Relaxed structures: TiMoN

Films of TiMoN with (100) faces were cut to different thicknesses. Each has the bulk's composition, and bare surfaces. The in-plane lattice was held at the bulk's, and all atoms relaxed.

The (100) surface of TiMoN (I-4m2), 4.2 Å film, relaxed in PBE (VASP):
12
Lattice="8.0285 0 0 0 4.2464 0 0 0 15.1232" pbc="T T F"
N 3.932 2.123 6.109
N 6.078 0 6.261
Ti 4.043 0 6.357
Mo 5.935 2.123 6.553
Ti 0.053 0 6.767
Mo 2.037 2.123 6.769
Mo 6.051 0 8.354
Ti 4.067 2.123 8.356
Mo 1.921 0 8.57
Ti 0.028 2.123 8.766
N 2.064 2.123 8.862
N 7.947 0 9.014

The (100) surface of TiMoN (I-4m2), 6.4 Å film, relaxed in PBE (VASP):
18
Lattice="8.0285 0 0 0 4.2464 0 0 0 17.2464" pbc="T T F"
N 3.952 2.123 6.3
N 6.079 0 6.371
Ti 4.048 0 6.485
Mo 5.985 2.123 6.543
Ti 0.09 0 6.642
Mo 1.974 2.123 6.637
N 0.033 0 8.623
Mo 2.229 0 8.623
Mo 5.895 0 8.623
N 1.95 2.123 8.623
Ti 4.084 2.123 8.623
Ti 7.787 2.123 8.623
Ti 0.09 0 10.605
Mo 1.974 2.123 10.609
Mo 5.985 2.123 10.703
Ti 4.048 0 10.761
N 6.079 0 10.876
N 3.952 2.123 10.947

The (100) surface of TiMoN (I-4m2), 8.5 Å film, relaxed in PBE (VASP):
24
Lattice="8.0285 0 0 0 4.2464 0 0 0 19.3696" pbc="T T F"
N 3.939 2.123 6.238
N 6.08 0 6.332
Ti 4.043 0 6.447
Mo 5.961 2.123 6.532
Ti 0.067 0 6.658
Mo 1.99 2.123 6.678
Mo 2.158 0 8.597
Mo 5.905 0 8.557
Ti 4.112 2.123 8.614
N 0.017 0 8.666
N 1.985 2.123 8.689
Ti 7.899 2.123 8.661
Ti 3.885 0 10.709
N 5.999 0 10.681
N 4.031 2.123 10.704
Ti 0.097 0 10.755
Mo 1.891 2.123 10.813
Mo 6.173 2.123 10.772
Mo 6.004 0 12.691
Ti 4.082 2.123 12.712
Mo 1.947 0 12.837
Ti 0.029 2.123 12.923
N 2.066 2.123 13.038
N 7.954 0 13.132
